Trigonal Na2Hg2CaBi2 from first principles

This crystal was modelled from Na2Li2CaBi2 (R-3m) by replacing Li by Hg.

The geometry is from r2SCAN (our DFT code, 500 eV cutoff) under symmetry constraints. Values from PBEsol (our DFT code), the machine-learned potential PET-MAD-S 1.6 and SCAN+rVV10 (VASP) follow a separate relaxation.

Computing times, on virtual CPUs of a shared AMD EPYC server
Method | k-points | One run
r2SCAN (our DFT code) | 8×8×8 | 68 s on 1 CPU
PBEsol (our DFT code) | 8×8×8 | 54 s on 1 CPU
SCAN+rVV10 (VASP) | 8×8×8 | not given
r2SCAN+SOC (our DFT code) | 8×8×8 | 69 s on 4 CPUs
HISS (our DFT code) | 8×8×8 | 49 s on 16 CPUs
HSE06 (our DFT code) | 8×8×8 | 50 s on 16 CPUs
PET-MAD-S 1.6 | n/a | under 1 s on 1 CPU
One run is the wall time to compute the 7-atom cell from scratch, at fixed geometry with those k-points, plus any analysis of its bands, orbitals and charges, which differs between methods.

r2SCAN: This metal's shear constants change too much with the k-mesh or smearing to give. SCAN+rVV10 is the meta-GGA SCAN with nonlocal correlation for dispersion forces. The density of states is a broadened average over interpolated bands, and can be 20% or more from the value at the Fermi level itself.

data_Na2Hg2CaBi2
_symmetry_space_group_name_H-M 'R-3m'
_symmetry_Int_Tables_number 166
_cell_length_a 5.225
_cell_length_b 5.225
_cell_length_c 26.665
_cell_angle_alpha 90
_cell_angle_beta 90
_cell_angle_gamma 120
loop_
_atom_site_label
_atom_site_fract_x
_atom_site_fract_y
_atom_site_fract_z
Hg1 0 0 0.3831
Na1 0 0 0.1315
Ca1 0 0 0
Bi1 0 0 0.2563

Formation energy (eV/atom): r2SCAN gives −0.400, PBEsol gives −0.369, PET-MAD-S 1.6 gives −0.403, SCAN+rVV10 gives −0.432
Volume per atom (Å³): r2SCAN gives 30.03, PBEsol gives 29.28, PET-MAD-S 1.6 gives 29.87, SCAN+rVV10 gives 28.81
Density of states at E_F (states/eV per atom): r2SCAN gives 0.32, PBEsol gives 0.34, SCAN+rVV10 gives 0.32
Highest phonon at Γ (cm⁻¹): PBEsol gives 165, PET-MAD-S 1.6 gives 155

It has no band gap in r2SCAN, and the states at the Fermi level are mainly Bi p and Hg s. It has none in HISS or HSE06 either.

At 0 K, local-orbital vdW-DF-C09 in the program SIESTA finds almost no stiffness against one strain.